Relaxed structures: FePtNi

Biaxial strain was applied to FePtNi in the (0001) plane. Positive strain is tensile. The atoms and the rest of the lattice relaxed, so that the only stress is the imposed one.

FePtNi (P3m1), spin-polarized, relaxed in optB86b-vdW (VASP):
{"group": "P3m1", "cell": {"a": 2.664, "c": 6.291}, "sites": [["Fe", "1a", 0, 0, 0.9868], ["Ni", "1c", "2/3", "1/3", 0.6813], ["Pt", "1b", "1/3", "2/3", 0.3318]]}

FePtNi (P3m1), spin-polarized, relaxed in LDA (SIESTA):
{"group": "P3m1", "cell": {"a": 2.62, "c": 6.177}, "sites": [["Fe", "1a", 0, 0, 0.9861], ["Ni", "1c", "2/3", "1/3", 0.6818], ["Pt", "1b", "1/3", "2/3", 0.3321]]}

FePtNi (P3m1), +1% biaxial strain in the (0001) plane, spin-polarized, relaxed in PBEsol (Quantum ESPRESSO):
{"group": "P3m1", "cell": {"a": 2.667, "c": 6.205}, "sites": [["Fe", "1a", 0, 0, 0.9868], ["Ni", "1c", "2/3", "1/3", 0.6813], ["Pt", "1b", "1/3", "2/3", 0.3319]]}

FePtNi (P3m1), +1% biaxial strain in the (0001) plane, spin-polarized, relaxed in optB86b-vdW (VASP):
{"group": "P3m1", "cell": {"a": 2.69, "c": 6.246}, "sites": [["Fe", "1a", 0, 0, 0.9865], ["Ni", "1c", "2/3", "1/3", 0.6817], ["Pt", "1b", "1/3", "2/3", 0.3317]]}

FePtNi (P3m1), +1% biaxial strain in the (0001) plane, spin-polarized, relaxed in LDA (SIESTA):
{"group": "P3m1", "cell": {"a": 2.646, "c": 6.131}, "sites": [["Fe", "1a", 0, 0, 0.9858], ["Ni", "1c", "2/3", "1/3", 0.6822], ["Pt", "1b", "1/3", "2/3", 0.332]]}

FePtNi (P3m1), +2% biaxial strain in the (0001) plane, spin-polarized, relaxed in PBEsol (Quantum ESPRESSO):
{"group": "P3m1", "cell": {"a": 2.693, "c": 6.162}, "sites": [["Fe", "1a", 0, 0, 0.9865], ["Ni", "1c", "2/3", "1/3", 0.6817], ["Pt", "1b", "1/3", "2/3", 0.3318]]}

FePtNi (P3m1), +2% biaxial strain in the (0001) plane, spin-polarized, relaxed in optB86b-vdW (VASP):
{"group": "P3m1", "cell": {"a": 2.716, "c": 6.2}, "sites": [["Fe", "1a", 0, 0, 0.9862], ["Ni", "1c", "2/3", "1/3", 0.6822], ["Pt", "1b", "1/3", "2/3", 0.3316]]}

FePtNi (P3m1), +2% biaxial strain in the (0001) plane, spin-polarized, relaxed in LDA (SIESTA):
{"group": "P3m1", "cell": {"a": 2.673, "c": 6.086}, "sites": [["Fe", "1a", 0, 0, 0.9854], ["Ni", "1c", "2/3", "1/3", 0.6828], ["Pt", "1b", "1/3", "2/3", 0.3319]]}

FePtNi (P3m1), +3% biaxial strain in the (0001) plane, spin-polarized, relaxed in PBEsol (Quantum ESPRESSO):
{"group": "P3m1", "cell": {"a": 2.72, "c": 6.115}, "sites": [["Fe", "1a", 0, 0, 0.9863], ["Ni", "1c", "2/3", "1/3", 0.6821], ["Pt", "1b", "1/3", "2/3", 0.3316]]}

FePtNi (P3m1), +3% biaxial strain in the (0001) plane, spin-polarized, relaxed in optB86b-vdW (VASP):
{"group": "P3m1", "cell": {"a": 2.743, "c": 6.152}, "sites": [["Fe", "1a", 0, 0, 0.986], ["Ni", "1c", "2/3", "1/3", 0.6826], ["Pt", "1b", "1/3", "2/3", 0.3314]]}

FePtNi (P3m1), +3% biaxial strain in the (0001) plane, spin-polarized, relaxed in LDA (SIESTA):
{"group": "P3m1", "cell": {"a": 2.699, "c": 6.04}, "sites": [["Fe", "1a", 0, 0, 0.9851], ["Ni", "1c", "2/3", "1/3", 0.6833], ["Pt", "1b", "1/3", "2/3", 0.3317]]}

FePtNi (P3m1), +3% biaxial strain in the (0001) plane, other dimensions held, spin-polarized, relaxed in PBEsol (Quantum ESPRESSO):
{"group": "P3m1", "cell": {"a": 2.72, "c": 6.247}, "sites": [["Fe", "1a", 0, 0, 0.9869], ["Ni", "1c", "2/3", "1/3", 0.6819], ["Pt", "1b", "1/3", "2/3", 0.3312]]}

FePtNi (P3m1), +3% biaxial strain in the (0001) plane, other dimensions held, spin-polarized, relaxed in optB86b-vdW (VASP):
{"group": "P3m1", "cell": {"a": 2.743, "c": 6.29}, "sites": [["Fe", "1a", 0, 0, 0.9867], ["Ni", "1c", "2/3", "1/3", 0.6823], ["Pt", "1b", "1/3", "2/3", 0.331]]}

FePtNi (P3m1), +3% biaxial strain in the (0001) plane, other dimensions held, spin-polarized, relaxed in LDA (SIESTA):
{"group": "P3m1", "cell": {"a": 2.699, "c": 6.176}, "sites": [["Fe", "1a", 0, 0, 0.9859], ["Ni", "1c", "2/3", "1/3", 0.6828], ["Pt", "1b", "1/3", "2/3", 0.3313]]}
